Crystal record: VTaC2 (C2/m)

The starting structure is that of TaC (Fm-3m), with 1/2 of the Ta replaced by V in one ordered arrangement.

We optimised the atoms and lattice with plane-wave r2SCAN in our DFT code, keeping the symmetry. We then ran the hybrid HSE06 (our DFT code) on the result. For comparison we relaxed it with PBEsol (our DFT code).

Computing times, on virtual CPUs of a shared AMD EPYC server
Method | k-points | One run
r2SCAN (our DFT code) | 10×5×10 | 94 s on 1 CPU
r2SCAN (VASP) | 10×5×10 | not given
PBEsol (our DFT code) | 10×5×10 | 77 s on 1 CPU
TM (VASP) | 10×5×10 | not given
r2SCAN+SOC (our DFT code) | 10×5×10 | 2.1 min on 2 CPUs
HSE06 (our DFT code) | 10×5×10 | 59 s on 8 CPUs
PBEsol+DMFT (w2dynamics) | 12×6×12 | not given
One run is the wall time to compute the 12-atom cell from scratch, at fixed geometry with those k-points, plus any analysis of its bands, orbitals and charges, which differs between methods. DMFT's k-points and times are for primitive cells, which can have fewer atoms, and one run covers its bands and all the iterations of its loop.

The formation energy's elemental references include diamond-cubic C. HSE06 tends to make a metal's bands too wide and its moments too large, so a GGA is often nearer to measurement. The density of states is a broadened average over interpolated bands, and can be 20% or more from the value at the Fermi level itself.

Property | r2SCAN | HSE06 | PBEsol
Formation energy (eV/atom) | −0.639 | n/a | −0.576
Volume per atom (Å³) | 10.11 | n/a | 9.92
Bulk modulus (GPa) | n/a | n/a | 324
Density of states within 0.4 eV of E_F (states/eV per atom) | 0.43 | 0.33 | 0.44
Shear modulus (GPa) | n/a | n/a | 216

It has no band gap in r2SCAN, and the states at the Fermi level are mainly V d. It has none in HSE06 either. The machine-learned potential PET-MAD-S 1.6 disagrees on the shear modulus, giving 150 GPa. Dynamical mean-field theory (PBEsol+DMFT in w2dynamics; U = 4.9 eV and J = 0.64 eV on V d) describes the paramagnet at 600 K. Such results depend on U and J. The paramagnet is a Fermi liquid. It has a mass enhancement of 1.2 and no large unscreened d moment.

At 0 K, PBEsol finds it unstable, with imaginary vibration at the zone centre (down to 78i cm⁻¹).

data_VTaC2
_symmetry_space_group_name_H-M 'C2/m'
_symmetry_Int_Tables_number 12
_cell_length_a 13.35
_cell_length_b 3.062
_cell_length_c 6.101
_cell_angle_alpha 90
_cell_angle_beta 103.38
_cell_angle_gamma 90
loop_
_atom_site_label
_atom_site_fract_x
_atom_site_fract_y
_atom_site_fract_z
C1 0.5035 0 0.2593
C2 0.1673 0 0.088
C3 0.1665 0 0.5715
V1 0.3362 0 0.659
V2 0 0 0.5
Ta1 0.3336 0 0.1796
Ta2 0 0 0